Relaxed structures from a DFT study of Zr on As's site in As2Se3 (P21/c)

They can include metastable forms and reference structures, such as a clean host or a free molecule. Learned potentials proposed many of the starting structures, and made any amorphous part.

A periodic cell (As23Se36Zr, charge +1), relaxed in r2SCAN+rVV10:
60
Lattice="0 9.9959 0 0.1042 0 12.0943 12.9675 0 0.0064" pbc="T T T"
As 3.715 6.775 0.123
As 12.348 6.795 0.067
As 8.069 6.758 0.154
Se 4.384 8.825 1.169
Se 8.726 8.812 1.187
Se 12.962 8.831 1.152
Se 2.051 2.045 1.491
Se 6.307 2.043 1.485
Se 10.675 2.003 1.457
Se 2.173 5.942 1.818
Se 10.867 5.906 1.812
Se 6.547 5.94 1.878
As 10.312 8.024 2.827
As 1.594 8.07 2.795
As 5.928 8.061 2.861
As 0.505 2.862 3.239
As 9.378 3.012 3.241
As 4.939 3.079 3.22
Se 12.958 0.696 4.223
Se 4.351 0.957 4.207
Se 8.884 0.865 4.368
Se 0.216 7.028 4.535
Se 4.518 7.033 4.572
Se 8.861 7.038 4.553
Se 10.957 3.648 4.929
Se 2.028 3.753 4.89
Se 6.607 3.801 4.851
As 2.847 1.774 5.949
As 7.133 1.753 5.926
Zr 11.198 1.287 6.06
As 1.606 8.292 6.08
As 5.92 8.244 6.176
As 10.166 8.271 6.174
Se 6.573 6.189 7.229
Se 2.146 6.273 7.226
Se 11.015 6.286 7.178
Se 8.678 2.827 7.508
Se 12.676 2.923 7.542
Se 4.246 3.057 7.489
Se 12.974 9.352 7.747
Se 4.415 9.109 7.885
Se 8.698 9.067 7.925
As 8.129 6.918 8.918
As 3.78 6.996 8.871
As 12.464 7.216 8.864
As 2.837 2.056 9.225
As 7.142 1.906 9.268
As 11.438 1.916 9.35
Se 6.613 4.072 10.21
Se 10.781 4.048 10.262
Se 2.292 4.15 10.287
Se 6.749 7.949 10.633
Se 2.44 8.032 10.619
Se 11.008 8.078 10.604
Se 0.151 1.228 10.937
Se 4.407 1.223 10.877
Se 8.632 1.141 10.988
As 5.053 3.268 11.938
As 9.288 3.223 11.998
As 0.753 3.287 11.988

A periodic cell (As23Se36Zr, charge -1), relaxed in r2SCAN+rVV10:
60
Lattice="0 9.9959 0 0.1042 0 12.0943 12.9675 0 0.0064" pbc="T T T"
As 7.926 6.713 0.048
As 12.377 6.763 0.041
As 3.777 6.782 0.137
Se 8.663 8.744 1.127
Se 0.035 8.783 1.151
Se 4.363 8.819 1.234
Se 10.621 2.001 1.444
Se 1.976 1.966 1.547
Se 6.319 2.042 1.503
Se 10.876 5.841 1.733
Se 2.217 5.894 1.805
Se 6.438 5.835 1.918
As 10.251 7.951 2.735
As 1.626 8.005 2.803
As 5.93 7.97 2.885
As 4.949 3.095 3.226
As 9.309 3.147 3.175
As 0.419 2.794 3.31
Se 12.809 0.672 4.311
Se 4.444 0.946 4.297
Se 8.838 1.004 4.289
Se 0.283 6.928 4.534
Se 8.843 7.028 4.498
Se 4.546 7.027 4.653
Se 6.579 3.877 4.839
Se 2.025 3.705 4.886
Se 10.837 3.699 4.917
As 7.172 1.818 5.923
As 10.389 8.21 5.95
As 2.847 1.738 5.954
As 1.659 8.208 6.091
Zr 11.003 1.317 6.16
As 5.976 8.283 6.196
Se 2.248 6.203 7.245
Se 10.892 6.236 7.21
Se 6.704 6.25 7.326
Se 9.208 9.636 7.419
Se 12.716 2.873 7.497
Se 8.667 3.037 7.476
Se 4.197 3.052 7.526
Se 13.028 9.189 7.745
Se 4.451 9.091 7.896
As 12.449 7.091 8.843
As 3.862 6.961 8.893
As 8.221 6.949 8.993
As 7.161 2.051 9.23
As 2.821 2.031 9.275
As 11.459 1.958 9.304
Se 2.234 4.109 10.34
Se 10.848 4.081 10.253
Se 6.606 4.164 10.274
Se 2.483 8.001 10.617
Se 6.721 7.987 10.596
Se 11.045 8.033 10.588
Se 0.1 1.154 10.924
Se 4.416 1.194 10.891
Se 8.647 1.183 10.901
As 0.708 3.187 12.031
As 5.052 3.236 11.972
As 9.321 3.236 11.96

A periodic cell (As23Se36Zr, charge -3), relaxed in r2SCAN+rVV10:
60
Lattice="0 9.9959 0 0.1042 0 12.0943 12.9675 0 0.0064" pbc="T T T"
As 7.967 6.736 0.103
As 12.238 6.683 0.124
As 3.737 6.794 0.118
Se 12.915 8.754 1.135
Se 4.362 8.819 1.222
Se 8.56 8.774 1.223
Se 1.988 1.916 1.499
Se 10.729 1.929 1.47
Se 6.369 1.951 1.486
Se 2.192 5.885 1.791
Se 6.386 5.786 1.875
Se 10.762 5.85 1.877
As 1.559 8.007 2.763
As 5.914 7.905 2.886
As 10.138 7.974 2.891
As 0.497 2.885 3.239
As 5.003 3.013 3.192
As 9.38 3.092 3.165
Se 12.859 0.794 4.32
Se 4.442 0.904 4.341
Se 8.97 0.956 4.335
Se 0.214 6.958 4.492
Se 4.481 7.017 4.649
Se 8.779 7.096 4.635
Se 2.139 3.769 4.795
Se 6.615 3.821 4.796
Se 10.888 3.771 4.863
As 2.819 1.774 5.938
As 7.288 1.785 5.921
As 10.595 8.319 6.075
As 1.482 8.373 6.059
As 5.906 8.293 6.189
Zr 11.091 1.407 6.271
Se 2.06 6.315 7.235
Se 10.832 6.108 7.338
Se 6.581 6.227 7.288
Se 8.745 3.125 7.4
Se 12.883 3.032 7.488
Se 4.221 3.097 7.471
Se 12.726 9.281 7.497
Se 9.303 9.691 7.524
Se 4.376 9.09 7.89
As 8.173 6.785 8.934
As 3.716 6.948 8.854
As 12.329 6.642 8.991
As 2.887 2.055 9.238
As 7.269 2.151 9.206
As 11.552 2.168 9.23
Se 2.303 4.112 10.334
Se 10.895 4.21 10.34
Se 6.756 4.251 10.286
Se 10.917 7.828 10.638
Se 6.733 7.9 10.593
Se 2.391 7.988 10.622
Se 8.737 1.146 10.805
Se 0.095 1.163 10.82
Se 4.509 1.194 10.812
As 9.412 3.133 12.007
As 0.744 3.15 11.997
As 5.146 3.197 11.97

A periodic cell (As23Se36Zr, charge -2, atomic moments summing to 0.6 μB), relaxed in r2SCAN+rVV10:
60
Lattice="0 9.9959 0 0.1042 0 12.0943 12.9675 0 0.0064" pbc="T T T"
As 7.922 6.744 0.077
As 3.738 6.78 0.133
As 12.326 6.77 0.071
Se 0.012 8.795 1.165
Se 4.331 8.809 1.245
Se 8.603 8.779 1.171
Se 10.668 1.994 1.449
Se 1.986 1.944 1.537
Se 6.353 2.01 1.486
Se 2.183 5.885 1.804
Se 10.827 5.871 1.772
Se 6.41 5.824 1.897
As 1.581 7.991 2.823
As 10.21 7.989 2.782
As 5.897 7.946 2.895
As 4.971 3.057 3.199
As 9.332 3.144 3.162
As 0.471 2.836 3.289
Se 12.785 0.712 4.346
Se 4.484 0.909 4.308
Se 8.87 1.002 4.281
Se 0.233 6.914 4.538
Se 8.833 7.09 4.551
Se 4.509 7.003 4.657
Se 2.099 3.716 4.841
Se 6.584 3.864 4.81
Se 10.829 3.752 4.896
As 2.859 1.722 5.933
As 7.204 1.807 5.907
As 10.466 8.24 5.994
As 1.585 8.232 6.105
Zr 11.008 1.38 6.188
As 5.923 8.289 6.196
Se 10.867 6.149 7.311
Se 2.18 6.198 7.259
Se 6.644 6.245 7.322
Se 8.689 3.078 7.435
Se 9.245 9.656 7.433
Se 12.823 2.889 7.474
Se 4.223 3.033 7.499
Se 12.977 9.161 7.723
Se 4.392 9.079 7.889
As 3.798 6.933 8.89
As 12.405 6.974 8.888
As 8.184 6.902 8.976
As 7.212 2.085 9.208
As 2.853 2.029 9.257
As 11.515 2.032 9.252
Se 2.28 4.112 10.324
Se 10.888 4.132 10.254
Se 6.665 4.188 10.275
Se 2.44 7.992 10.622
Se 6.703 7.967 10.601
Se 11.007 8.008 10.609
Se 0.107 1.165 10.889
Se 4.463 1.184 10.857
Se 8.711 1.184 10.851
As 0.747 3.178 12.019
As 5.095 3.214 11.962
As 9.381 3.215 11.958

A periodic cell (As23Se36Zr, atomic moments summing to 0.6 μB), relaxed in r2SCAN+rVV10:
60
Lattice="0 9.9959 0 0.1042 0 12.0943 12.9675 0 0.0064" pbc="T T T"
As 12.392 6.756 0.047
As 3.761 6.78 0.122
As 8.035 6.782 0.118
Se 0.047 8.787 1.14
Se 4.356 8.836 1.195
Se 8.73 8.821 1.157
Se 1.966 1.979 1.545
Se 6.286 2.022 1.5
Se 10.627 1.993 1.457
Se 2.227 5.9 1.805
Se 10.88 5.86 1.751
Se 6.523 5.94 1.856
As 1.627 8.016 2.8
As 10.316 7.977 2.765
As 5.945 8.062 2.843
As 4.901 3.062 3.222
As 9.324 3.105 3.209
As 0.399 2.794 3.313
Se 4.354 0.948 4.249
Se 12.808 0.674 4.339
Se 8.84 0.972 4.325
Se 0.279 6.933 4.521
Se 8.876 7.034 4.49
Se 4.589 7.04 4.595
Se 2.003 3.727 4.879
Se 6.53 3.847 4.853
Se 10.847 3.662 4.95
As 7.154 1.817 5.935
As 2.794 1.758 5.95
As 10.396 8.203 5.979
As 1.651 8.213 6.081
Zr 11.006 1.283 6.208
As 5.984 8.279 6.182
Se 2.246 6.2 7.219
Se 10.943 6.222 7.2
Se 6.715 6.257 7.259
Se 12.719 2.877 7.504
Se 4.18 3.035 7.518
Se 8.636 3.016 7.494
Se 9.192 9.549 7.51
Se 0.075 9.207 7.738
Se 4.447 9.089 7.88
As 12.478 7.101 8.844
As 3.843 6.969 8.872
As 8.205 6.929 8.983
As 7.15 1.986 9.237
As 2.793 2.026 9.262
As 11.456 1.971 9.305
Se 2.229 4.107 10.33
Se 6.558 4.096 10.253
Se 10.829 4.085 10.265
Se 2.476 8.002 10.601
Se 6.745 7.976 10.604
Se 11.078 8.045 10.592
Se 4.389 1.185 10.884
Se 8.658 1.167 10.911
Se 13.058 1.17 10.934
As 0.704 3.205 12.029
As 5.021 3.224 11.958
As 9.313 3.22 11.976

A periodic cell (As23Se36Zr, charge +1), relaxed in r2SCAN+rVV10:
60
Lattice="0 9.9959 0 0.1042 0 12.0943 12.9675 0 0.0064" pbc="T T T"
As 3.776 6.772 0.169
As 8.143 6.781 0.184
As 12.501 6.802 0.203
Se 4.427 8.826 1.21
Se 8.793 8.842 1.21
Se 0.16 8.887 1.195
Se 1.859 2.12 1.417
Se 6.25 2.062 1.478
Se 10.584 2.052 1.477
Se 2.217 5.939 1.86
Se 6.607 5.926 1.872
Se 10.978 5.949 1.897
As 6.015 8.044 2.863
As 1.69 8.067 2.875
As 10.396 8.09 2.854
As 0.515 3.087 3.184
As 4.874 3.088 3.244
As 9.113 3.066 3.153
Se 8.514 0.922 4.111
Se 12.923 0.926 4.127
Se 4.304 0.954 4.216
Se 0.272 7.013 4.585
Se 4.65 7.027 4.623
Se 9.015 7.064 4.599
Se 2.132 3.844 4.837
Se 6.463 3.838 4.936
Se 10.641 3.755 4.897
As 11.322 1.653 5.806
As 7.104 1.738 5.899
As 2.733 1.794 5.897
As 10.537 8.169 6.139
As 1.634 8.252 6.191
As 6.021 8.299 6.196
Se 10.99 6.135 7.29
Se 2.28 6.218 7.257
Se 6.889 6.329 7.265
Se 12.609 2.71 7.537
Se 4.119 2.98 7.545
Se 8.6 2.917 7.584
Se 4.493 9.077 7.914
Se 9.046 9.283 7.868
Se 0.123 9.067 8.004
As 3.896 6.959 8.91
As 12.552 6.911 8.98
As 8.382 7.148 8.98
Zr 10.923 1.397 9.077
As 2.725 1.923 9.245
As 7.028 1.989 9.234
Se 10.771 3.885 10.116
Se 2.02 4.018 10.194
Se 6.532 4.104 10.237
Se 2.521 7.996 10.632
Se 6.855 8.018 10.656
Se 11.129 7.964 10.661
Se 12.784 1.048 10.867
Se 4.333 1.225 10.923
Se 8.704 1.16 10.866
As 0.442 3.156 11.833
As 9.32 3.274 11.929
As 4.972 3.284 11.959

A periodic cell (As23Se36Zr, charge -1), relaxed in r2SCAN+rVV10:
60
Lattice="0 9.9959 0 0.1042 0 12.0943 12.9675 0 0.0064" pbc="T T T"
As 3.78 6.743 0.197
As 7.992 6.699 0.173
As 12.386 6.72 0.196
Se 0.114 8.795 1.173
Se 8.684 8.77 1.191
Se 1.877 1.985 1.335
Se 4.38 8.793 1.265
Se 6.331 2.026 1.442
Se 10.619 2.032 1.443
Se 2.233 5.905 1.899
Se 10.894 5.922 1.944
Se 6.481 5.846 1.989
As 1.655 8.037 2.877
As 5.956 7.987 2.936
As 10.281 8.081 2.862
As 0.606 3.012 3.108
As 9.184 3.081 3.128
As 4.979 3.043 3.226
Se 12.962 0.9 4.112
Se 8.64 0.933 4.155
Se 4.483 0.894 4.298
Se 0.264 6.979 4.601
Se 4.566 7.065 4.709
Se 8.927 7.192 4.687
Se 2.239 3.767 4.76
Se 10.739 3.869 4.795
Se 6.564 3.849 4.862
As 11.378 1.768 5.77
As 2.825 1.737 5.874
As 7.222 1.744 5.915
As 1.629 8.214 6.205
As 10.521 8.352 6.178
As 5.991 8.303 6.271
Se 2.275 6.176 7.265
Se 10.883 6.233 7.27
Se 6.723 6.239 7.364
Se 12.721 2.828 7.451
Se 4.163 2.962 7.524
Se 8.662 3.078 7.559
Se 9.246 9.572 7.835
Se 0.118 9.046 8.007
Se 4.46 9.057 7.98
Zr 10.917 1.51 8.835
As 3.873 6.909 8.944
As 8.242 6.852 9.049
As 12.45 6.887 8.973
As 2.772 1.912 9.236
As 7.116 2.105 9.215
Se 10.873 3.949 10.115
Se 2.047 3.982 10.201
Se 6.578 4.176 10.3
Se 12.74 1 10.714
Se 2.476 7.928 10.67
Se 6.768 7.915 10.674
Se 11.03 7.869 10.689
Se 8.809 1.22 10.781
Se 4.398 1.169 10.875
As 0.408 3.055 11.771
As 9.411 3.315 11.894
As 5.004 3.216 11.968

A periodic cell (As23Se36Zr, charge -2, atomic moments summing to 0.6 μB), relaxed in r2SCAN+rVV10:
60
Lattice="0 9.9959 0 0.1042 0 12.0943 12.9675 0 0.0064" pbc="T T T"
As 3.693 6.695 0.195
As 7.95 6.717 0.161
As 12.323 6.715 0.17
Se 0.031 8.784 1.169
Se 8.612 8.791 1.191
Se 1.96 1.923 1.263
Se 4.306 8.756 1.256
Se 6.384 1.983 1.433
Se 10.649 2.017 1.445
Se 2.133 5.868 1.856
Se 10.821 5.93 1.928
Se 6.431 5.82 1.967
As 5.883 7.954 2.92
As 1.581 8.053 2.868
As 10.221 8.095 2.852
As 0.657 2.79 3.11
As 5.021 2.999 3.21
As 9.245 3.083 3.156
Se 0.232 0.68 4.119
Se 8.714 0.951 4.206
Se 4.573 0.855 4.35
Se 0.217 6.969 4.593
Se 2.303 3.701 4.701
Se 4.506 7.022 4.696
Se 8.87 7.242 4.696
Se 6.588 3.841 4.839
Se 10.78 3.883 4.814
As 2.859 1.706 5.875
As 7.251 1.756 5.932
As 11.477 1.824 5.918
As 1.616 8.18 6.185
As 10.473 8.428 6.175
As 5.914 8.288 6.257
Se 10.851 6.288 7.239
Se 2.229 6.127 7.255
Se 6.62 6.21 7.367
Se 12.854 2.897 7.495
Se 4.198 2.972 7.51
Se 8.654 3.162 7.551
Se 9.255 9.618 7.883
Se 4.385 9.021 7.97
Se 0.138 9.055 7.972
Zr 10.89 1.683 8.761
As 3.809 6.863 8.945
As 8.158 6.797 9.031
As 12.409 6.922 8.951
As 2.82 1.907 9.224
As 7.126 2.182 9.221
Se 2.132 3.978 10.209
Se 10.887 4.035 10.166
Se 6.577 4.228 10.339
Se 12.748 1.03 10.673
Se 2.413 7.905 10.658
Se 6.717 7.903 10.66
Se 10.995 7.911 10.669
Se 4.458 1.146 10.843
Se 8.831 1.271 10.758
As 0.485 3.02 11.768
As 9.432 3.333 11.922
As 5.023 3.173 11.998

A periodic cell (As23Se36Zr, atomic moments summing to 0.6 μB), relaxed in r2SCAN+rVV10:
60
Lattice="0 9.9959 0 0.1042 0 12.0943 12.9675 0 0.0064" pbc="T T T"
As 8.094 6.741 0.194
As 12.467 6.719 0.204
As 3.805 6.763 0.183
Se 0.157 8.809 1.174
Se 4.43 8.822 1.225
Se 8.782 8.808 1.198
Se 1.85 2.067 1.369
Se 10.58 2.048 1.464
Se 6.249 2.063 1.462
Se 2.28 5.937 1.902
Se 6.575 5.925 1.94
Se 10.947 5.935 1.939
As 1.701 8.068 2.881
As 6.014 8.06 2.898
As 10.365 8.087 2.875
As 0.532 3.066 3.136
As 9.138 3.073 3.148
As 4.882 3.074 3.239
Se 8.549 0.93 4.133
Se 12.931 0.927 4.106
Se 4.327 0.938 4.229
Se 0.297 7.016 4.597
Se 4.635 7.078 4.658
Se 8.983 7.143 4.657
Se 2.144 3.828 4.799
Se 6.471 3.841 4.911
Se 10.674 3.816 4.852
As 11.334 1.709 5.788
As 7.142 1.745 5.906
As 2.733 1.785 5.88
As 1.655 8.247 6.212
As 6.039 8.306 6.242
As 10.537 8.281 6.183
Se 2.326 6.202 7.247
Se 10.953 6.186 7.274
Se 6.824 6.285 7.311
Se 12.645 2.766 7.495
Se 4.116 2.967 7.526
Se 8.593 3 7.579
Se 9.196 9.431 7.895
Se 0.146 9.05 8.013
Se 4.513 9.081 7.959
Zr 10.869 1.479 8.943
As 3.913 6.947 8.926
As 12.53 6.886 8.967
As 8.319 6.997 9.026
As 2.715 1.926 9.233
As 7.048 2.022 9.228
Se 10.773 3.938 10.118
Se 1.998 4.002 10.192
Se 6.516 4.117 10.261
Se 2.513 7.954 10.649
Se 11.122 7.877 10.687
Se 6.82 7.956 10.678
Se 12.715 1.028 10.771
Se 8.732 1.194 10.837
Se 4.332 1.202 10.896
As 0.394 3.102 11.8
As 9.342 3.306 11.918
As 4.944 3.262 11.954

A periodic cell (As23Se36Zr, charge -3), relaxed in r2SCAN+rVV10:
60
Lattice="0 9.9959 0 0.1042 0 12.0943 12.9675 0 0.0064" pbc="T T T"
As 7.936 6.753 0.141
As 3.631 6.602 0.209
As 12.349 6.706 0.171
Se 0.047 8.781 1.146
Se 1.906 1.843 1.223
Se 4.269 8.695 1.246
Se 8.603 8.825 1.176
Se 6.36 1.972 1.431
Se 10.608 2.115 1.48
Se 2.056 5.755 1.772
Se 10.805 5.978 1.928
Se 6.439 5.799 1.959
As 10.239 8.164 2.83
As 5.858 7.929 2.899
As 1.587 8.109 2.887
As 0.605 2.466 3.181
As 4.954 2.963 3.198
As 9.176 3.18 3.205
Se 0.471 0.311 4.153
Se 8.712 1.019 4.218
Se 4.588 0.802 4.355
Se 0.241 6.938 4.591
Se 2.263 3.575 4.667
Se 4.505 6.984 4.69
Se 8.893 7.389 4.703
Se 6.485 3.833 4.843
Se 10.538 4.08 4.918
As 2.849 1.625 5.885
As 7.203 1.758 5.928
As 11.512 2.053 5.944
As 1.668 8.102 6.195
As 5.892 8.281 6.243
As 10.554 8.529 6.178
Se 2.282 6.04 7.261
Se 10.822 6.373 7.254
Se 6.636 6.224 7.363
Se 4.187 2.921 7.52
Se 12.897 3.08 7.547
Se 8.521 3.249 7.552
Se 0.214 9.029 7.944
Se 9.366 9.723 7.9
Se 4.372 9.001 7.973
Zr 10.844 1.931 8.668
As 3.829 6.835 8.951
As 8.143 6.879 9.029
As 12.421 6.938 8.953
As 2.796 1.873 9.233
As 7.084 2.187 9.245
Se 2.158 3.945 10.249
Se 10.826 4.159 10.204
Se 6.5 4.224 10.358
Se 12.665 1.087 10.62
Se 2.401 7.861 10.642
Se 8.844 1.329 10.748
Se 6.682 7.942 10.667
Se 11.045 7.958 10.669
Se 4.447 1.113 10.849
As 0.457 3.017 11.778
As 9.379 3.39 11.942
As 4.967 3.149 12.01

A periodic cell (As23Se36Zr, charge +1), relaxed in HSE06:
60
Lattice="0 9.9959 0 0.1042 0 12.0943 12.9675 0 0.0064" pbc="T T T"
As 3.78 6.773 0.185
As 8.148 6.789 0.189
As 12.48 6.807 0.2
Se 4.423 8.819 1.214
Se 8.798 8.829 1.219
Se 0.151 8.868 1.193
Se 1.819 2.127 1.422
Se 6.231 2.1 1.481
Se 10.568 2.068 1.477
Se 2.222 5.968 1.865
Se 6.603 5.964 1.86
Se 10.967 5.979 1.895
As 1.679 8.075 2.87
As 6.011 8.061 2.858
As 10.393 8.097 2.86
As 0.505 3.092 3.196
As 9.123 3.07 3.161
As 4.89 3.098 3.26
Se 8.509 0.946 4.102
Se 12.914 0.95 4.139
Se 4.318 0.983 4.233
Se 0.286 7.047 4.588
Se 4.673 7.06 4.623
Se 9.031 7.096 4.609
Se 2.134 3.828 4.822
Se 6.478 3.834 4.931
Se 10.638 3.752 4.898
As 11.298 1.652 5.79
As 7.11 1.742 5.888
As 2.734 1.792 5.886
As 10.535 8.192 6.157
As 1.632 8.258 6.204
As 6.019 8.313 6.204
Se 2.28 6.232 7.256
Se 10.986 6.159 7.285
Se 6.904 6.365 7.266
Se 12.568 2.694 7.531
Se 4.104 2.941 7.543
Se 8.587 2.88 7.574
Se 4.483 9.057 7.911
Se 9.064 9.267 7.87
Se 0.123 9.037 7.999
As 3.889 6.956 8.901
As 12.541 6.909 8.971
As 8.4 7.161 8.978
Zr 10.935 1.419 9.103
As 7.049 1.962 9.235
As 2.734 1.908 9.251
Se 10.769 3.846 10.104
Se 2.005 3.97 10.212
Se 6.547 4.057 10.246
Se 2.534 7.959 10.637
Se 6.894 8.016 10.659
Se 11.151 7.962 10.658
Se 12.78 1.028 10.843
Se 4.34 1.22 10.914
Se 8.713 1.152 10.856
As 0.426 3.115 11.833
As 9.329 3.244 11.915
As 4.968 3.273 11.94

A periodic cell (As23Se36Zr, net moment 1 μB), relaxed in HSE06:
60
Lattice="0 9.9959 0 0.1042 0 12.0943 12.9675 0 0.0064" pbc="T T T"
As 8.097 6.732 0.234
As 12.453 6.736 0.224
As 3.813 6.76 0.207
Se 0.161 8.81 1.173
Se 4.43 8.814 1.238
Se 8.772 8.801 1.211
Se 1.787 2.074 1.356
Se 10.565 2.068 1.443
Se 6.246 2.069 1.462
Se 2.275 5.96 1.904
Se 6.576 5.951 1.964
Se 10.942 5.976 1.958
As 1.689 8.069 2.876
As 6.012 8.075 2.903
As 10.369 8.12 2.88
As 0.51 3.075 3.135
As 9.135 3.1 3.125
As 4.916 3.068 3.252
Se 8.571 0.981 4.12
Se 12.903 0.96 4.101
Se 4.353 0.959 4.247
Se 0.305 7.041 4.597
Se 4.668 7.111 4.678
Se 9.019 7.237 4.688
Se 2.149 3.806 4.76
Se 10.665 3.819 4.833
Se 6.503 3.829 4.909
As 11.307 1.722 5.747
As 2.727 1.778 5.854
As 7.179 1.764 5.917
As 1.664 8.229 6.224
As 10.592 8.361 6.202
As 6.044 8.321 6.269
Se 2.337 6.194 7.253
Se 6.819 6.305 7.312
Se 10.941 6.254 7.266
Se 12.611 2.767 7.469
Se 4.074 2.928 7.525
Se 8.597 3.024 7.569
Se 9.261 9.488 7.892
Se 0.176 9.008 8.014
Se 4.491 9.052 7.966
Zr 10.872 1.492 8.927
As 3.911 6.932 8.926
As 12.519 6.873 8.966
As 8.3 6.925 9.061
As 2.715 1.877 9.232
As 7.075 2.013 9.21
Se 10.745 3.911 10.094
Se 1.966 3.929 10.188
Se 6.525 4.075 10.27
Se 2.533 7.915 10.661
Se 6.827 7.892 10.711
Se 11.134 7.864 10.69
Se 12.676 0.994 10.771
Se 8.728 1.178 10.813
Se 4.345 1.189 10.878
As 0.358 3.06 11.781
As 4.952 3.232 11.939
As 9.316 3.271 11.896

A periodic cell (As23Se36Zr, charge -1), relaxed in HSE06:
60
Lattice="0 9.9959 0 0.1042 0 12.0943 12.9675 0 0.0064" pbc="T T T"
As 3.788 6.739 0.208
As 7.98 6.669 0.198
As 12.377 6.735 0.203
Se 8.668 8.742 1.192
Se 0.107 8.794 1.172
Se 1.82 2.002 1.331
Se 4.386 8.779 1.265
Se 6.327 2.039 1.441
Se 10.62 2.06 1.438
Se 2.225 5.932 1.89
Se 6.479 5.869 2.003
Se 10.894 5.958 1.952
As 1.642 8.041 2.863
As 5.948 8 2.937
As 10.27 8.095 2.859
As 0.586 3.031 3.118
As 9.193 3.088 3.125
As 5.008 3.029 3.237
Se 12.952 0.935 4.111
Se 8.661 0.962 4.147
Se 4.488 0.919 4.303
Se 0.277 7.019 4.601
Se 2.237 3.762 4.732
Se 4.579 7.082 4.708
Se 8.96 7.249 4.707
Se 10.732 3.865 4.796
Se 6.579 3.835 4.871
As 11.361 1.771 5.739
As 2.817 1.746 5.851
As 7.259 1.767 5.918
As 1.638 8.207 6.223
As 10.553 8.4 6.19
As 5.992 8.278 6.284
Se 2.283 6.176 7.27
Se 10.878 6.284 7.264
Se 12.691 2.825 7.427
Se 6.692 6.226 7.369
Se 4.127 2.929 7.523
Se 8.67 3.07 7.551
Se 9.295 9.611 7.848
Se 0.129 9.009 8.005
Se 4.449 9.034 7.975
Zr 10.926 1.514 8.849
As 3.877 6.908 8.935
As 8.218 6.834 9.046
As 12.443 6.882 8.97
As 2.774 1.88 9.239
As 7.146 2.112 9.214
Se 10.86 3.921 10.096
Se 2.021 3.927 10.204
Se 6.608 4.16 10.32
Se 12.734 0.968 10.718
Se 11.033 7.849 10.686
Se 2.502 7.899 10.674
Se 6.766 7.858 10.701
Se 8.803 1.226 10.78
Se 4.407 1.171 10.861
As 0.386 3.025 11.762
As 9.41 3.298 11.881
As 5.016 3.206 11.951

A periodic cell (As23Se36Zr, charge -2, net moment 1 μB), relaxed in HSE06:
60
Lattice="0 9.9959 0 0.1042 0 12.0943 12.9675 0 0.0064" pbc="T T T"
As 3.7 6.701 0.206
As 7.942 6.672 0.189
As 12.322 6.738 0.181
Se 1.895 1.925 1.249
Se 4.326 8.747 1.249
Se 0.029 8.794 1.169
Se 8.599 8.754 1.185
Se 6.38 2.005 1.425
Se 10.651 2.053 1.436
Se 2.123 5.913 1.86
Se 10.831 5.966 1.941
Se 6.438 5.845 1.985
As 10.21 8.107 2.849
As 5.884 7.972 2.921
As 1.575 8.06 2.856
As 0.637 2.796 3.114
As 5.049 2.967 3.223
As 9.261 3.079 3.159
Se 0.231 0.7 4.122
Se 8.737 0.967 4.21
Se 4.571 0.871 4.339
Se 0.227 7.017 4.591
Se 2.294 3.685 4.671
Se 4.521 7.048 4.693
Se 8.909 7.3 4.72
Se 6.606 3.812 4.85
Se 10.775 3.857 4.832
As 2.849 1.704 5.846
As 7.294 1.773 5.946
As 11.465 1.807 5.905
As 1.621 8.185 6.2
As 10.514 8.473 6.187
As 5.92 8.258 6.269
Se 2.243 6.134 7.246
Se 10.847 6.335 7.234
Se 6.593 6.198 7.364
Se 4.165 2.929 7.503
Se 12.838 2.892 7.476
Se 8.652 3.165 7.551
Se 9.307 9.645 7.907
Se 0.147 9.016 7.975
Se 4.379 8.999 7.965
Zr 10.885 1.697 8.762
As 3.809 6.867 8.931
As 12.405 6.911 8.947
As 8.133 6.782 9.024
As 2.813 1.884 9.221
As 7.145 2.194 9.224
Se 2.105 3.937 10.202
Se 10.866 4.022 10.152
Se 6.593 4.223 10.357
Se 12.719 1.008 10.676
Se 6.716 7.841 10.69
Se 2.434 7.877 10.662
Se 11.004 7.889 10.666
Se 4.457 1.158 10.832
Se 8.816 1.282 10.755
As 0.457 3 11.752
As 9.424 3.321 11.913
As 5.024 3.174 11.979

A periodic cell (As23Se36Zr, charge -3), relaxed in HSE06:
60
Lattice="0 9.9959 0 0.1042 0 12.0943 12.9675 0 0.0064" pbc="T T T"
As 3.634 6.604 0.206
As 7.918 6.69 0.171
As 12.345 6.719 0.177
Se 0.053 8.782 1.14
Se 1.849 1.857 1.214
Se 4.293 8.68 1.227
Se 8.587 8.765 1.175
Se 6.344 1.975 1.43
Se 10.608 2.167 1.483
Se 2.052 5.797 1.774
Se 10.817 6.009 1.94
Se 6.461 5.83 1.992
As 10.244 8.179 2.822
As 5.858 7.954 2.899
As 1.584 8.103 2.865
As 0.587 2.444 3.19
As 4.972 2.913 3.215
As 9.176 3.185 3.205
Se 0.477 0.29 4.135
Se 8.747 1.043 4.236
Se 4.568 0.807 4.335
Se 2.228 3.549 4.647
Se 0.26 6.983 4.583
Se 4.506 7.015 4.676
Se 8.949 7.438 4.722
Se 6.493 3.799 4.854
Se 10.499 4.081 4.949
As 2.838 1.616 5.859
As 7.257 1.783 5.951
As 11.507 2.08 5.953
As 1.676 8.126 6.195
As 10.603 8.577 6.189
As 5.904 8.222 6.261
Se 2.287 6.065 7.242
Se 10.831 6.427 7.241
Se 6.579 6.182 7.367
Se 4.154 2.89 7.502
Se 12.893 3.094 7.547
Se 8.513 3.264 7.546
Se 0.228 9.007 7.946
Se 9.424 9.743 7.932
Se 4.376 8.965 7.972
Zr 10.848 1.961 8.67
As 3.822 6.829 8.942
As 12.421 6.938 8.946
As 8.112 6.844 9.009
As 2.792 1.862 9.222
As 7.106 2.202 9.248
Se 2.142 3.912 10.244
Se 10.816 4.167 10.217
Se 6.509 4.218 10.378
Se 12.626 1.082 10.62
Se 2.418 7.84 10.644
Se 8.846 1.352 10.738
Se 6.677 7.855 10.686
Se 11.057 7.938 10.67
Se 4.439 1.127 10.835
As 0.437 3.006 11.758
As 9.37 3.393 11.941
As 4.966 3.145 11.995
